Computed properties of Ti2AuAg (I4/mmm)

This crystal was derived from Zr2AuAg (Pmma) by replacing Zr by Ti, then relaxing it anew from a structure of space group I4/mmm.

How was it computed?
VASP relaxed the cell in r2SCAN, with PBE PAW potentials (Ti_sv, Ag, Au), a 450 eV cutoff, Gaussian smearing of 0.1 eV. That geometry also served for RPA@r2SCAN (VASP). A copy was also relaxed with PBEsol (GPAW) and the machine-learned potential MACE-MPA-0.

Computing times, on virtual CPUs of a shared AMD EPYC server
Method | k-points | One run
r2SCAN (VASP) | 13×13×13 | not given
r2SCAN (GPAW) | 13×13×13 | 4.1 min on 8 CPUs
PBEsol (GPAW) | 13×13×13 | 2.7 min on 4 CPUs
SCAN+rVV10 (VASP) | 13×13×13 | not given
SCAN (VASP) | 13×13×13 | not given
RPA@r2SCAN (VASP) | n/a | not given
MACE-MPA-0 | n/a | under 1 s on 1 CPU
One run is the wall time to compute the 4-atom cell from scratch, at fixed geometry with those k-points, plus any analysis of its bands, orbitals and charges, which differs between methods. The RPA's time for a cell covers about twenty starts of its program, on the primitive cell and several k-meshes, which count as one run.

The RPA's numerical error is about 5 meV per atom in a crystal with a clear gap and 15 in one without, or at times three times that, so it doesn't resolve smaller differences. The Fermi velocity is from interpolated bands, which at times puts it 10 to 20% too low. The density of states is a broadened average over interpolated bands, and can be 20% or more from the value at the Fermi level itself.

What does the calculation predict?
Property | r2SCAN | PBEsol | RPA@r2SCAN | MACE-MPA-0
Formation energy (eV/atom) | −0.150 | −0.195 | −0.109 | −0.146
Volume per atom (Å³) | 16.70 | 16.27 | n/a | 17.06
Bulk modulus (GPa) | n/a | n/a | n/a | 125
Density of states at E_F (states/eV per atom) | 1.26 | 1.24 | n/a | n/a
Mean Fermi velocity (10⁵ m/s) | 3.8 | 3.9 | n/a | n/a

It has no band gap in r2SCAN, and the states at the Fermi level are mainly Ti d.

What is known of its stability?
At 0 K, MACE-MPA-0 finds no imaginary vibration in a supercell of 32 atoms. In r2SCAN another structure, of space group Pmma, lies 126 meV/atom lower. In RPA@r2SCAN (VASP), at the r2SCAN geometry, another structure, of space group Pmma, lies 134 meV/atom lower.

Where are the atoms?
The crystal is tetragonal (I4/mmm). Its primitive cell in fractional coordinates:
a, b, c = 4.996, 4.996, 4.996 Å; α, β, γ = 132.34°, 132.34°, 69.69°
Ti 0.75 0.25 0.5
Ti 0.25 0.75 0.5
Ag 0 0 0
Au 0.5 0.5 0